Crystal record: TiFeTe4 (P2/m)

This crystal was modelled from TiNiTe4 (P2/m; itself made from NiTe2 by substitution) by replacing Ni by Fe.

How was it computed?
We optimised the atoms and lattice with plane-wave PBEsol in our DFT code, keeping the symmetry. We then ran the hybrid HSE06 (our DFT code) on the result.

Computing times, on virtual CPUs of a shared Intel Xeon (Granite Rapids) server
Method | k-points | One run
PBEsol (our DFT code) | 6×9×5 | 3.2 min on 2 CPUs
HSE06 (our DFT code) | 3×5×3 | 7.5 min on 4 CPUs
One run is the wall time to compute the 6-atom cell from scratch, at fixed geometry with those k-points, plus any analysis of its bands, orbitals and charges, which differs between methods.

A machine-learned potential finds that this structure, once disturbed, distorts and gains at least 19 meV per atom. The density of states is a broadened average over interpolated bands, and can be 20% or more from the value at the Fermi level itself. Bulk TiFeTe4 was computed with parallel spins. At its relaxed geometry under PBEsol, the lower of two antiparallel starts ends about 15 meV per magnetic atom lower, so the moment, gap and stability given are not the ground state's.

Where are the atoms?
The crystal is monoclinic, P2/m (No. 10), with a = 6.174 Å, b = 3.689 Å, c = 6.282 Å, β = 91.2°. Its sites are Ti 1e (1/2, 1/2, 0); Fe 1a (0, 0, 0); Te 2n (0.149, 1/2, 0.247), 2m (0.680, 0, 0.270).

What does the calculation predict?
Property | Method and value
Formation energy (eV/atom) | PBEsol gives −0.358
Spin moment per atom (μB) | PBEsol gives 0.15, HSE06 gives 0.39
Volume per atom (Å³) | PBEsol gives 23.84
Density of states at E_F (states/eV per atom) | PBEsol gives 0.75

It has no band gap in PBEsol, and the states at the Fermi level are mainly Fe d and Te p. Local-orbital PBE in the program CP2K has no result, as it failed a test of convergence. The machine-learned potential MACE-MPA-0 has no result, as it relaxes the crystal to another structure.